Computed properties of GaB4N3P2 (R3m)

The starting structure is that of BN (F-43m), with 2/5 of the N replaced by P and 1/5 of the B replaced by Ga in one ordered arrangement.

Method
The geometry is from PBEsol (VASP, 520 eV cutoff) under symmetry constraints. Single-point runs followed with r2SCAN+rVV10 (VASP). Values from the machine-learned potential PET-OMAD-S follow a separate relaxation.

Computing times, on virtual CPUs of a shared server
Method | k-points | One run
PBEsol (VASP) | 9×9×9 | 2.6 min on 1 CPU
r2SCAN+rVV10 (VASP) | 9×9×9 | 4.6 min on 2 CPUs
PET-OMAD-S | n/a | under 1 s on 1 CPU
One run is the wall time to compute the 10-atom cell from scratch, at fixed geometry with those k-points, plus any analysis of its bands, orbitals and charges, which differs between methods.

The formation energy's elemental references include orthorhombic P.

Structure
The crystal is trigonal (R3m). Its primitive cell in fractional coordinates:
a, b, c = 2.961, 2.961, 12.36 Å; α, β, γ = 90°, 96.88°, 60°
B 0.9986 0.0007 0.9979
B 0.2193 0.3903 0.829
B 0.5926 0.2037 0.3889
B 0.8127 0.5937 0.219
N 0.3047 0.3477 0.957
N 0.6748 0.1626 0.5122
N 0.8979 0.551 0.3469
P 0.5109 0.7446 0.7663
P 0.1045 0.9477 0.1568
Ga 0.3839 0.808 0.5759

Ga has 3 N at 1.88 Å.

Properties
Property | Method and value
Band gap (eV) | PBEsol gives 0.05, r2SCAN+rVV10 gives 0.29
Formation energy (eV/atom) | PBEsol gives −0.408, PET-OMAD-S gives −0.424
Volume per atom (Å³) | PBEsol gives 9.30, PET-OMAD-S gives 9.25
Bulk modulus (GPa) | PET-OMAD-S gives 206

The tight-binding model GFN1-xTB disagrees on the band gap, giving 0.79 eV. Local-orbital PBEsol in the program SIESTA disagrees on the formation energy, giving −0.546 eV/atom.

Stability
At 0 K, PET-OMAD-S finds no imaginary vibration in a supercell of 40 atoms.